Relaxed structures: Mo2Ir3Co3

In Mo2Ir3Co3, one Mo atom in 6 (site 1 of 2) was replaced by Mn, W or Re. All runs used one cell of 24 atoms, in which the atoms and the lattice relaxed.

Mo2Ir3Co3 (P-6m2), spin-polarized, relaxed in r2SCAN+rVV10:
{"group": "P-6m2", "cell": {"a": 5.351, "c": 4.237}, "sites": [["Co", "3j", 0.0021, 0.501, 0], ["Ir", "3k", 0.3391, 0.1695, 0.5], ["Mo", "1a", 0, 0, 0], ["Mo", "1d", "1/3", "2/3", 0.5]]}

Mo2Ir3Co3 (P-6m2), spin-polarized, relaxed in HSE06 (doubtful):
{"group": "P-6m2", "cell": {"a": 5.383, "c": 4.287}, "sites": [["Co", "3j", 0.0051, 0.5025, 0], ["Ir", "3k", 0.336, 0.168, 0.5], ["Mo", "1a", 0, 0, 0], ["Mo", "1d", "1/3", "2/3", 0.5]]}

Mo2Ir3Co3 (P-6m2), spin-polarized, relaxed in HISS (doubtful):
{"group": "P-6m2", "cell": {"a": 5.399, "c": 4.293}, "sites": [["Co", "3j", 0.0173, 0.5087, 0], ["Ir", "3k", 0.3367, 0.1683, 0.5], ["Mo", "1a", 0, 0, 0], ["Mo", "1d", "1/3", "2/3", 0.5]]}

Mn substituting for Mo (site 1 of 2) in Mo2Ir3Co3 (P-6m2), 1 in 6, spin-polarized, relaxed in r2SCAN:
{"group": "R32", "cell": {"a": 9.272, "c": 12.739}, "sites": [["Co", "9d", 0, 0.502, 0], ["Co", "18f", 0.0012, 0.4988, 0.3338], ["Ir", "9e", 0, 0.8303, 0.5], ["Ir", "18f", 0.0001, 0.8317, 0.1664], ["Mn", "3a", 0, 0, 0], ["Mo", "6c", 0, 0, 0.3323], ["Mo", "9e", 0, 0.3332, 0.5]]}

Mn substituting for Mo (site 1 of 2) in Mo2Ir3Co3 (P-6m2), 1 in 6, spin-polarized, relaxed in PBEsol:
{"group": "R32", "cell": {"a": 9.235, "c": 12.429}, "sites": [["Co", "9d", 0, 0.4999, 0], ["Co", "18f", 0.002, 0.4979, 0.3341], ["Ir", "9e", 0, 0.8287, 0.5], ["Ir", "18f", 0.0002, 0.8307, 0.1642], ["Mn", "3a", 0, 0, 0], ["Mo", "6c", 0, 0, 0.3319], ["Mo", "9e", 0, 0.3327, 0.5]]}

Mn substituting for Mo (site 1 of 2) in Mo2Ir3Co3 (P-6m2), 1 in 6, spin-polarized, relaxed in r2SCAN+rVV10:
{"group": "R32", "cell": {"a": 9.247, "c": 12.688}, "sites": [["Co", "9d", 0, 0.502, 0], ["Co", "18f", 0.0012, 0.4988, 0.3338], ["Ir", "9e", 0, 0.8303, 0.5], ["Ir", "18f", 0.0001, 0.8317, 0.1661], ["Mn", "3a", 0, 0, 0], ["Mo", "6c", 0, 0, 0.3323], ["Mo", "9e", 0, 0.3331, 0.5]]}

W substituting for Mo (site 1 of 2) in Mo2Ir3Co3 (P-6m2), 1 in 6, spin-polarized, relaxed in r2SCAN:
{"group": "R32", "cell": {"a": 9.295, "c": 12.754}, "sites": [["Co", "9d", 0, 0.4988, 0], ["Co", "18f", 0.0003, 0.4988, 0.6667], ["Ir", "9e", 0, 0.8306, 0.5], ["Ir", "18f", 0, 0.8304, 0.8334], ["Mo", "6c", 0, 0, 0.3333], ["Mo", "9e", 0, 0.3331, 0.5], ["W", "3a", 0, 0, 0]]}

W substituting for Mo (site 1 of 2) in Mo2Ir3Co3 (P-6m2), 1 in 6, spin-polarized, relaxed in PBEsol:
{"group": "R32", "cell": {"a": 9.253, "c": 12.524}, "sites": [["Co", "9d", 0, 0.4972, 0], ["Co", "18f", 0.0002, 0.4974, 0.6668], ["Ir", "9e", 0, 0.829, 0.5], ["Ir", "18f", 0, 0.8288, 0.8332], ["Mo", "6c", 0, 0, 0.3334], ["Mo", "9e", 0, 0.3332, 0.5], ["W", "3a", 0, 0, 0]]}

W substituting for Mo (site 1 of 2) in Mo2Ir3Co3 (P-6m2), 1 in 6, spin-polarized, relaxed in r2SCAN+rVV10:
{"group": "R32", "cell": {"a": 9.269, "c": 12.714}, "sites": [["Co", "9d", 0, 0.4988, 0], ["Co", "18f", 0.0003, 0.4989, 0.6667], ["Ir", "9e", 0, 0.8305, 0.5], ["Ir", "18f", 0, 0.8303, 0.8334], ["Mo", "6c", 0, 0, 0.3333], ["Mo", "9e", 0, 0.3331, 0.5], ["W", "3a", 0, 0, 0]]}

W substituting for Mo (site 1 of 2) in Mo2Ir3Co3 (P-6m2), 1 in 6, spin-polarized, relaxed in HSE06 (doubtful):
{"group": "R32", "cell": {"a": 9.326, "c": 12.861}, "sites": [["Co", "9d", 0, 0.4996, 0], ["Co", "18f", 0.0005, 0.4972, 0.6667], ["Ir", "9e", 0, 0.8321, 0.5], ["Ir", "18f", 0.0001, 0.8317, 0.8339], ["Mo", "6c", 0, 0, 0.333], ["Mo", "9e", 0, 0.3323, 0.5], ["W", "3a", 0, 0, 0]]}

W substituting for Mo (site 1 of 2) in Mo2Ir3Co3 (P-6m2), 1 in 6, spin-polarized, relaxed in HISS (doubtful):
{"group": "R32", "cell": {"a": 9.349, "c": 12.868}, "sites": [["Co", "9d", 0, 0.4902, 0], ["Co", "18f", 0.0013, 0.5009, 0.3329], ["Ir", "9e", 0, 0.8329, 0.5], ["Ir", "18f", 0.0003, 0.8333, 0.8326], ["Mo", "6c", 0, 0, 0.3338], ["Mo", "9e", 0, 0.3342, 0.5], ["W", "3a", 0, 0, 0]]}

Re substituting for Mo (site 1 of 2) in Mo2Ir3Co3 (P-6m2), 1 in 6, spin-polarized, relaxed in r2SCAN:
{"group": "R32", "cell": {"a": 9.291, "c": 12.736}, "sites": [["Co", "9d", 0, 0.4996, 0], ["Co", "18f", 0.0017, 0.4997, 0.6666], ["Ir", "9e", 0, 0.8304, 0.5], ["Ir", "18f", 0.0003, 0.8315, 0.8339], ["Mo", "6c", 0, 0, 0.3337], ["Mo", "9e", 0, 0.3327, 0.5], ["Re", "3a", 0, 0, 0]]}

Re substituting for Mo (site 1 of 2) in Mo2Ir3Co3 (P-6m2), 1 in 6, spin-polarized, relaxed in PBEsol:
{"group": "R32", "cell": {"a": 9.244, "c": 12.509}, "sites": [["Co", "9d", 0, 0.4973, 0], ["Co", "18f", 0.0019, 0.4982, 0.6665], ["Ir", "9e", 0, 0.8287, 0.5], ["Ir", "18f", 0.0002, 0.8297, 0.8336], ["Mo", "6c", 0, 0, 0.3338], ["Mo", "9e", 0, 0.3326, 0.5], ["Re", "3a", 0, 0, 0]]}

Re substituting for Mo (site 1 of 2) in Mo2Ir3Co3 (P-6m2), 1 in 6, spin-polarized, relaxed in r2SCAN+rVV10:
{"group": "R32", "cell": {"a": 9.264, "c": 12.696}, "sites": [["Co", "9d", 0, 0.4995, 0], ["Co", "18f", 0.0018, 0.4998, 0.6666], ["Ir", "9e", 0, 0.8303, 0.5], ["Ir", "18f", 0.0003, 0.8313, 0.8338], ["Mo", "6c", 0, 0, 0.3337], ["Mo", "9e", 0, 0.3327, 0.5], ["Re", "3a", 0, 0, 0]]}

Re substituting for Mo (site 1 of 2) in Mo2Ir3Co3 (P-6m2), 1 in 6, spin-polarized, relaxed in HSE06:
{"group": "R32", "cell": {"a": 9.267, "c": 12.904}, "sites": [["Co", "9d", 0, 0.5064, 0], ["Co", "18f", 0.0022, 0.5, 0.6665], ["Ir", "9e", 0, 0.8318, 0.5], ["Ir", "18f", 0.0004, 0.8327, 0.8347], ["Mo", "6c", 0, 0, 0.3333], ["Mo", "9e", 0, 0.3319, 0.5], ["Re", "3a", 0, 0, 0]]}

Re substituting for Mo (site 1 of 2) in Mo2Ir3Co3 (P-6m2), 1 in 6, spin-polarized, relaxed in HISS (doubtful):
{"group": "R32", "cell": {"a": 9.333, "c": 12.891}, "sites": [["Co", "9d", 0, 0.5122, 0], ["Co", "18f", 0.0056, 0.4936, 0.6661], ["Ir", "9e", 0, 0.8337, 0.5], ["Ir", "18f", 0.0007, 0.8342, 0.8348], ["Mo", "6c", 0, 0, 0.3322], ["Mo", "9e", 0, 0.3309, 0.5], ["Re", "3a", 0, 0, 0]]}
